Relaxed structures: VNi

In VNi, one Ni atom in 16 was replaced by Co, Ag or Au. All runs used one cell of 32 atoms, in which the atoms and the lattice relaxed.

VNi (P4/nmm), relaxed in HSE06:
{"group": "P4/nmm", "origin": 2, "cell": {"a": 2.923, "c": 5.461}, "sites": [["Ni", "2c", 0.25, 0.25, 0.6295], ["V", "2c", 0.25, 0.25, 0.1438]]}

Co substituting for Ni in VNi (P4/nmm), 1 in 16, relaxed in r2SCAN:
{"group": "I4mm", "cell": {"a": 8.32, "c": 10.894}, "sites": [["Co", "2a", 0, 0, 0.5547], ["Ni", "2a", 0, 0, 0.0614], ["Ni", "4b", 0, 0.5, 0.0608], ["Ni", "8c", 0.2497, 0.2497, 0.0618], ["Ni", "8d", 0, 0.2498, 0.6889], ["Ni", "8d", 0, 0.2506, 0.1893], ["V", "2a", 0, 0, 0.3013], ["V", "2a", 0, 0, 0.8011], ["V", "4b", 0, 0.5, 0.3033], ["V", "8c", 0.2494, 0.2494, 0.8031], ["V", "8d", 0, 0.2475, 0.448], ["V", "8d", 0, 0.2502, 0.9472]]}

Co substituting for Ni in VNi (P4/nmm), 1 in 16, relaxed in PBEsol:
{"group": "I4mm", "cell": {"a": 8.299, "c": 10.806}, "sites": [["Co", "2a", 0, 0, 0.5552], ["Ni", "2a", 0, 0, 0.0616], ["Ni", "4b", 0, 0.5, 0.0608], ["Ni", "8c", 0.2497, 0.2497, 0.0619], ["Ni", "8d", 0, 0.25, 0.6887], ["Ni", "8d", 0, 0.2508, 0.1891], ["V", "2a", 0, 0, 0.3019], ["V", "2a", 0, 0, 0.8015], ["V", "4b", 0, 0.5, 0.3039], ["V", "8c", 0.2494, 0.2494, 0.8036], ["V", "8d", 0, 0.2476, 0.4475], ["V", "8d", 0, 0.2501, 0.9468]]}

Co substituting for Ni in VNi (P4/nmm), 1 in 16, relaxed in r2SCAN+rVV10:
{"group": "I4mm", "cell": {"a": 8.298, "c": 10.86}, "sites": [["Co", "2a", 0, 0, 0.555], ["Ni", "2a", 0, 0, 0.0616], ["Ni", "4b", 0, 0.5, 0.061], ["Ni", "8c", 0.2497, 0.2497, 0.062], ["Ni", "8d", 0, 0.2499, 0.6887], ["Ni", "8d", 0, 0.2506, 0.1891], ["V", "2a", 0, 0, 0.3013], ["V", "2a", 0, 0, 0.8011], ["V", "4b", 0, 0.5, 0.3033], ["V", "8c", 0.2494, 0.2494, 0.803], ["V", "8d", 0, 0.2476, 0.448], ["V", "8d", 0, 0.2502, 0.9473]]}

Co substituting for Ni in VNi (P4/nmm), 1 in 16, relaxed in HSE06:
{"group": "I4mm", "cell": {"a": 8.245, "c": 10.971}, "sites": [["Co", "2a", 0, 0, 0.5525], ["Ni", "2a", 0, 0, 0.0603], ["Ni", "4b", 0, 0.5, 0.06], ["Ni", "8c", 0.2499, 0.2499, 0.0609], ["Ni", "8d", 0, 0.2488, 0.6898], ["Ni", "8d", 0, 0.2504, 0.1902], ["V", "2a", 0, 0, 0.3014], ["V", "2a", 0, 0, 0.8021], ["V", "4b", 0, 0.5, 0.3035], ["V", "8c", 0.2492, 0.2492, 0.8037], ["V", "8d", 0, 0.2466, 0.4479], ["V", "8d", 0, 0.2504, 0.9466]]}

Ag substituting for Ni in VNi (P4/nmm), 1 in 16, relaxed in r2SCAN:
{"group": "I4mm", "cell": {"a": 8.376, "c": 10.958}, "sites": [["Ag", "2a", 0, 0, 0.5708], ["Ni", "2a", 0, 0, 0.0632], ["Ni", "4b", 0, 0.5, 0.0594], ["Ni", "8c", 0.2494, 0.2494, 0.5598], ["Ni", "8d", 0, 0.2514, 0.1878], ["Ni", "8d", 0, 0.2598, 0.6927], ["V", "2a", 0, 0, 0.2992], ["V", "2a", 0, 0, 0.8105], ["V", "4b", 0, 0.5, 0.3034], ["V", "8c", 0.2496, 0.2496, 0.3016], ["V", "8d", 0, 0.2489, 0.9488], ["V", "8d", 0, 0.2574, 0.442]]}

Ag substituting for Ni in VNi (P4/nmm), 1 in 16, relaxed in PBEsol:
{"group": "I4mm", "cell": {"a": 8.356, "c": 10.864}, "sites": [["Ag", "2a", 0, 0, 0.5699], ["Ni", "2a", 0, 0, 0.0633], ["Ni", "4b", 0, 0.5, 0.0598], ["Ni", "8c", 0.2494, 0.2494, 0.5602], ["Ni", "8d", 0, 0.2514, 0.1877], ["Ni", "8d", 0, 0.2592, 0.6925], ["V", "2a", 0, 0, 0.2996], ["V", "2a", 0, 0, 0.8106], ["V", "4b", 0, 0.5, 0.3038], ["V", "8c", 0.2496, 0.2496, 0.3021], ["V", "8d", 0, 0.249, 0.9482], ["V", "8d", 0, 0.2575, 0.4416]]}

Ag substituting for Ni in VNi (P4/nmm), 1 in 16, relaxed in r2SCAN+rVV10:
{"group": "I4mm", "cell": {"a": 8.353, "c": 10.924}, "sites": [["Ag", "2a", 0, 0, 0.5708], ["Ni", "2a", 0, 0, 0.0633], ["Ni", "4b", 0, 0.5, 0.0596], ["Ni", "8c", 0.2493, 0.2493, 0.5601], ["Ni", "8d", 0, 0.2514, 0.1876], ["Ni", "8d", 0, 0.2597, 0.6924], ["V", "2a", 0, 0, 0.2993], ["V", "2a", 0, 0, 0.8104], ["V", "4b", 0, 0.5, 0.3033], ["V", "8c", 0.2496, 0.2496, 0.3016], ["V", "8d", 0, 0.2489, 0.9488], ["V", "8d", 0, 0.2573, 0.4421]]}

Ag substituting for Ni in VNi (P4/nmm), 1 in 16, relaxed in HSE06:
{"group": "I4mm", "cell": {"a": 8.321, "c": 10.99}, "sites": [["Ag", "2a", 0, 0, 0.5703], ["Ni", "2a", 0, 0, 0.0624], ["Ni", "4b", 0, 0.5, 0.0587], ["Ni", "8c", 0.2493, 0.2493, 0.5588], ["Ni", "8d", 0, 0.2509, 0.1886], ["Ni", "8d", 0, 0.2593, 0.6938], ["V", "2a", 0, 0, 0.3], ["V", "2a", 0, 0, 0.8115], ["V", "4b", 0, 0.5, 0.3032], ["V", "8c", 0.2491, 0.2491, 0.3017], ["V", "8d", 0, 0.2485, 0.949], ["V", "8d", 0, 0.2581, 0.4411]]}

Au substituting for Ni in VNi (P4/nmm), 1 in 16, relaxed in r2SCAN:
{"group": "I4mm", "cell": {"a": 8.387, "c": 10.948}, "sites": [["Au", "2a", 0, 0, 0.5685], ["Ni", "2a", 0, 0, 0.063], ["Ni", "4b", 0, 0.5, 0.0593], ["Ni", "8c", 0.2496, 0.2496, 0.0602], ["Ni", "8d", 0, 0.2514, 0.1881], ["Ni", "8d", 0, 0.2608, 0.6927], ["V", "2a", 0, 0, 0.2985], ["V", "2a", 0, 0, 0.8084], ["V", "4b", 0, 0.5, 0.3031], ["V", "8c", 0.2495, 0.2495, 0.3022], ["V", "8d", 0, 0.2489, 0.9486], ["V", "8d", 0, 0.2578, 0.4424]]}

Au substituting for Ni in VNi (P4/nmm), 1 in 16, relaxed in PBEsol:
{"group": "I4mm", "cell": {"a": 8.366, "c": 10.854}, "sites": [["Au", "2a", 0, 0, 0.568], ["Ni", "2a", 0, 0, 0.0633], ["Ni", "4b", 0, 0.5, 0.0597], ["Ni", "8c", 0.2497, 0.2497, 0.0605], ["Ni", "8d", 0, 0.2515, 0.188], ["Ni", "8d", 0, 0.2602, 0.6924], ["V", "2a", 0, 0, 0.2989], ["V", "2a", 0, 0, 0.8087], ["V", "4b", 0, 0.5, 0.3036], ["V", "8c", 0.2495, 0.2495, 0.3026], ["V", "8d", 0, 0.249, 0.948], ["V", "8d", 0, 0.2579, 0.442]]}

Au substituting for Ni in VNi (P4/nmm), 1 in 16, relaxed in r2SCAN+rVV10:
{"group": "I4mm", "cell": {"a": 8.364, "c": 10.914}, "sites": [["Au", "2a", 0, 0, 0.5686], ["Ni", "2a", 0, 0, 0.0632], ["Ni", "4b", 0, 0.5, 0.0595], ["Ni", "8c", 0.2497, 0.2497, 0.0605], ["Ni", "8d", 0, 0.2514, 0.1879], ["Ni", "8d", 0, 0.2607, 0.6925], ["V", "2a", 0, 0, 0.2986], ["V", "2a", 0, 0, 0.8084], ["V", "4b", 0, 0.5, 0.3031], ["V", "8c", 0.2495, 0.2495, 0.3021], ["V", "8d", 0, 0.2489, 0.9486], ["V", "8d", 0, 0.2578, 0.4424]]}

Au substituting for Ni in VNi (P4/nmm), 1 in 16, relaxed in HSE06:
{"group": "I4mm", "cell": {"a": 8.328, "c": 10.984}, "sites": [["Au", "2a", 0, 0, 0.5682], ["Ni", "2a", 0, 0, 0.0619], ["Ni", "4b", 0, 0.5, 0.0586], ["Ni", "8c", 0.2498, 0.2498, 0.5592], ["Ni", "8d", 0, 0.2505, 0.1888], ["Ni", "8d", 0, 0.2602, 0.6938], ["V", "2a", 0, 0, 0.2994], ["V", "2a", 0, 0, 0.809], ["V", "4b", 0, 0.5, 0.303], ["V", "8c", 0.2491, 0.2491, 0.3024], ["V", "8d", 0, 0.2486, 0.9487], ["V", "8d", 0, 0.2583, 0.4417]]}
